Relaxed structures: HfTiSi2O8

Biaxial strain was applied to HfTiSi2O8 in the (001) plane. Positive strain is tensile. The atoms and the rest of the lattice relaxed, so that the only stress is the imposed one.

HfTiSi2O8 (I-4m2), -2.4% biaxial strain in the (001) plane, relaxed in PBE (VASP):
{"group": "I-4m2", "cell": {"a": 6.344, "c": 6.079}, "sites": [["Hf", "2d", 0, 0.5, 0.75], ["O", "8i", 0, 0.1857, 0.6828], ["O", "8i", 0, 0.307, 0.0703], ["Si", "2b", 0, 0, 0.5], ["Si", "2c", 0, 0.5, 0.25], ["Ti", "2a", 0, 0, 0]]}

HfTiSi2O8 (I-4m2), -1.2% biaxial strain in the (001) plane, relaxed in PBE (VASP):
{"group": "I-4m2", "cell": {"a": 6.422, "c": 6.017}, "sites": [["Hf", "2d", 0, 0.5, 0.75], ["O", "8i", 0, 0.1847, 0.6844], ["O", "8i", 0, 0.3083, 0.0692], ["Si", "2b", 0, 0, 0.5], ["Si", "2c", 0, 0.5, 0.25], ["Ti", "2a", 0, 0, 0]]}

HfTiSi2O8 (I-4m2), +1.2% biaxial strain in the (001) plane, relaxed in PBE (VASP):
{"group": "I-4m2", "cell": {"a": 6.578, "c": 5.918}, "sites": [["Hf", "2d", 0, 0.5, 0.75], ["O", "8i", 0, 0.1826, 0.6871], ["O", "8i", 0, 0.3112, 0.0674], ["Si", "2b", 0, 0, 0.5], ["Si", "2c", 0, 0.5, 0.25], ["Ti", "2a", 0, 0, 0]]}

HfTiSi2O8 (I-4m2), +2.4% biaxial strain in the (001) plane, relaxed in PBE (VASP):
{"group": "I-4m2", "cell": {"a": 6.656, "c": 5.877}, "sites": [["Hf", "2d", 0, 0.5, 0.75], ["O", "8i", 0, 0.1814, 0.6884], ["O", "8i", 0, 0.3129, 0.0665], ["Si", "2b", 0, 0, 0.5], ["Si", "2c", 0, 0.5, 0.25], ["Ti", "2a", 0, 0, 0]]}

HfTiSi2O8 (I-4m2), +2.4% biaxial strain in the (001) plane, other dimensions held, relaxed in PBE (VASP):
{"group": "I-4m2", "cell": {"a": 6.656, "c": 5.962}, "sites": [["Hf", "2d", 0, 0.5, 0.75], ["O", "8i", 0, 0.1814, 0.6875], ["O", "8i", 0, 0.3132, 0.0665], ["Si", "2b", 0, 0, 0.5], ["Si", "2c", 0, 0.5, 0.25], ["Ti", "2a", 0, 0, 0]]}
